Relaxed structures: Sc6NiGa2

One point defect at a time was put into Sc6NiGa2: Ga-on-Sc antisite (13-fold site); Sc vacancy (14-fold site); Sc interstitial. The perfect cell has 27 atoms. Its lattice was held, and the atoms relaxed.

Sc6NiGa2 (P-62m), spin-polarized, relaxed in r2SCAN:
{"group": "P-62m", "cell": {"a": 7.811, "c": 3.476}, "sites": [["Ga", "2d", "1/3", "2/3", 0.5], ["Ni", "1a", 0, 0, 0], ["Sc", "3f", 0, 0.598, 0], ["Sc", "3g", 0, 0.2472, 0.5]]}

Sc6NiGa2 (P-62m), spin-polarized, relaxed in PBEsol:
{"group": "P-62m", "cell": {"a": 7.745, "c": 3.423}, "sites": [["Ga", "2d", "1/3", "2/3", 0.5], ["Ni", "1a", 0, 0, 0], ["Sc", "3f", 0, 0.6021, 0], ["Sc", "3g", 0, 0.2491, 0.5]]}

Sc6NiGa2 (P-62m), spin-polarized, relaxed in r2SCAN+rVV10:
{"group": "P-62m", "cell": {"a": 7.79, "c": 3.462}, "sites": [["Ga", "2d", "1/3", "2/3", 0.5], ["Ni", "1a", 0, 0, 0], ["Sc", "3f", 0, 0.4019, 0], ["Sc", "3g", 0, 0.7524, 0.5]]}

A neutral Ga-on-Sc antisite (13-fold site) in Sc6NiGa2 (P-62m), 27-atom cell, spin-polarized, relaxed in r2SCAN:
{"group": "Amm2", "cell": {"a": 10.429, "b": 13.529, "c": 7.811}, "sites": [["Ga", "2a", 0, 0, 0.3926], ["Ga", "4e", 0.5, 0.1681, 0.4986], ["Ga", "8f", 0.1667, 0.1678, 0.5011], ["Ni", "2a", 0, 0, 0.9852], ["Ni", "4c", 0.3266, 0, 0.0003], ["Sc", "2b", 0.5, 0, 0.7532], ["Sc", "4c", 0.1657, 0, 0.7434], ["Sc", "4c", 0.3384, 0, 0.4032], ["Sc", "4d", 0, 0.1989, 0.8056], ["Sc", "4e", 0.5, 0.1221, 0.1201], ["Sc", "8f", 0.1615, 0.1211, 0.1316], ["Sc", "8f", 0.3297, 0.2, 0.799]]}

A neutral Ga-on-Sc antisite (13-fold site) in Sc6NiGa2 (P-62m), 27-atom cell, spin-polarized, relaxed in PBEsol:
{"group": "Amm2", "cell": {"a": 10.268, "b": 13.415, "c": 7.745}, "sites": [["Ga", "2a", 0, 0, 0.604], ["Ga", "4e", 0.5, 0.1682, 0.5014], ["Ga", "8f", 0.1693, 0.17, 0.4978], ["Ni", "2a", 0, 0, 0.0182], ["Ni", "4c", 0.3273, 0, 0.0009], ["Sc", "2b", 0.5, 0, 0.2502], ["Sc", "4c", 0.1654, 0, 0.259], ["Sc", "4c", 0.3352, 0, 0.6009], ["Sc", "4d", 0, 0.1967, 0.1933], ["Sc", "4e", 0.5, 0.1234, 0.8798], ["Sc", "8f", 0.1621, 0.1219, 0.8677], ["Sc", "8f", 0.3312, 0.1981, 0.1988]]}

A neutral Ga-on-Sc antisite (13-fold site) in Sc6NiGa2 (P-62m), 27-atom cell, spin-polarized, relaxed in r2SCAN+rVV10:
{"group": "Amm2", "cell": {"a": 10.387, "b": 13.493, "c": 7.79}, "sites": [["Ga", "2a", 0, 0, 0.3925], ["Ga", "4e", 0.5, 0.168, 0.4986], ["Ga", "8f", 0.1664, 0.1677, 0.5011], ["Ni", "2a", 0, 0, 0.9856], ["Ni", "4c", 0.3267, 0, 0.0002], ["Sc", "2b", 0.5, 0, 0.7527], ["Sc", "4c", 0.1656, 0, 0.7431], ["Sc", "4c", 0.338, 0, 0.403], ["Sc", "4d", 0, 0.1988, 0.8056], ["Sc", "4e", 0.5, 0.1223, 0.1204], ["Sc", "8f", 0.1615, 0.1213, 0.1317], ["Sc", "8f", 0.3297, 0.2, 0.7991]]}

A neutral Sc vacancy (14-fold site) in Sc6NiGa2 (P-62m), 27-atom cell, spin-polarized, relaxed in r2SCAN:
{"group": "Amm2", "cell": {"a": 10.429, "b": 13.529, "c": 7.811}, "sites": [["Ga", "4d", 0, 0.1819, 0.4835], ["Ga", "8f", 0.3246, 0.1689, 0.4967], ["Ni", "2b", 0.5, 0, 0.0169], ["Ni", "4c", 0.1593, 0, 0.9691], ["Sc", "2b", 0.5, 0, 0.4003], ["Sc", "4c", 0.1544, 0, 0.4448], ["Sc", "4c", 0.3491, 0, 0.7534], ["Sc", "4d", 0, 0.119, 0.1351], ["Sc", "4e", 0.5, 0.2072, 0.8022], ["Sc", "8f", 0.159, 0.184, 0.7912], ["Sc", "8f", 0.3264, 0.1202, 0.126]]}

A neutral Sc vacancy (14-fold site) in Sc6NiGa2 (P-62m), 27-atom cell, spin-polarized, relaxed in PBEsol:
{"group": "Amm2", "cell": {"a": 10.268, "b": 13.415, "c": 7.745}, "sites": [["Ga", "4e", 0.5, 0.1833, 0.5163], ["Ga", "8f", 0.1743, 0.1705, 0.5053], ["Ni", "2a", 0, 0, 0.976], ["Ni", "4c", 0.3441, 0, 0.0401], ["Sc", "2a", 0, 0, 0.6032], ["Sc", "4c", 0.1499, 0, 0.2455], ["Sc", "4c", 0.3468, 0, 0.5474], ["Sc", "4d", 0, 0.2049, 0.2017], ["Sc", "4e", 0.5, 0.118, 0.8621], ["Sc", "8f", 0.1772, 0.1202, 0.8739], ["Sc", "8f", 0.3425, 0.1825, 0.2072]]}

A neutral Sc vacancy (14-fold site) in Sc6NiGa2 (P-62m), 27-atom cell, spin-polarized, relaxed in r2SCAN+rVV10:
{"group": "Amm2", "cell": {"a": 10.387, "b": 13.493, "c": 7.79}, "sites": [["Ga", "4e", 0.5, 0.1819, 0.4838], ["Ga", "8f", 0.1753, 0.169, 0.4966], ["Ni", "2a", 0, 0, 0.017], ["Ni", "4c", 0.3418, 0, 0.9679], ["Sc", "2a", 0, 0, 0.4003], ["Sc", "4c", 0.151, 0, 0.7534], ["Sc", "4c", 0.3457, 0, 0.4456], ["Sc", "4d", 0, 0.207, 0.8018], ["Sc", "4e", 0.5, 0.1191, 0.1355], ["Sc", "8f", 0.1739, 0.1203, 0.1261], ["Sc", "8f", 0.3411, 0.1839, 0.7913]]}

A neutral Sc interstitial in Sc6NiGa2 (P-62m), 27-atom cell, spin-polarized, relaxed in r2SCAN:
{"group": "P-6", "cell": {"a": 7.811, "c": 10.429}, "sites": [["Ga", "1c", "1/3", "2/3", 0], ["Ga", "1e", "2/3", "1/3", 0], ["Ga", "2h", "1/3", "2/3", 0.3079], ["Ga", "2i", "2/3", "1/3", 0.2458], ["Ni", "1b", 0, 0, 0.5], ["Ni", "2g", 0, 0, 0.1668], ["Sc", "1f", "2/3", "1/3", 0.5], ["Sc", "3j", 0.262, 0.2422, 0], ["Sc", "3k", 0.08, 0.425, 0.5], ["Sc", "6l", 0.0248, 0.3979, 0.1602], ["Sc", "6l", 0.2705, 0.2391, 0.3337]]}

A neutral Sc interstitial in Sc6NiGa2 (P-62m), 27-atom cell, spin-polarized, relaxed in PBEsol:
{"group": "P-6", "cell": {"a": 7.745, "c": 10.268}, "sites": [["Ga", "1c", "1/3", "2/3", 0], ["Ga", "1e", "2/3", "1/3", 0], ["Ga", "2h", "1/3", "2/3", 0.3089], ["Ga", "2i", "2/3", "1/3", 0.2448], ["Ni", "1b", 0, 0, 0.5], ["Ni", "2g", 0, 0, 0.1675], ["Sc", "1f", "2/3", "1/3", 0.5], ["Sc", "3j", 0.2639, 0.244, 0], ["Sc", "3k", 0.0748, 0.4199, 0.5], ["Sc", "6l", 0.0254, 0.3967, 0.1602], ["Sc", "6l", 0.2733, 0.2416, 0.3334]]}

A neutral Sc interstitial in Sc6NiGa2 (P-62m), 27-atom cell, spin-polarized, relaxed in r2SCAN+rVV10:
{"group": "P-6", "cell": {"a": 7.79, "c": 10.387}, "sites": [["Ga", "1c", "1/3", "2/3", 0], ["Ga", "1e", "2/3", "1/3", 0], ["Ga", "2h", "1/3", "2/3", 0.308], ["Ga", "2i", "2/3", "1/3", 0.2457], ["Ni", "1b", 0, 0, 0.5], ["Ni", "2g", 0, 0, 0.1668], ["Sc", "1f", "2/3", "1/3", 0.5], ["Sc", "3j", 0.2626, 0.2431, 0], ["Sc", "3k", 0.079, 0.4241, 0.5], ["Sc", "6l", 0.0247, 0.3975, 0.1603], ["Sc", "6l", 0.2709, 0.2397, 0.3337]]}
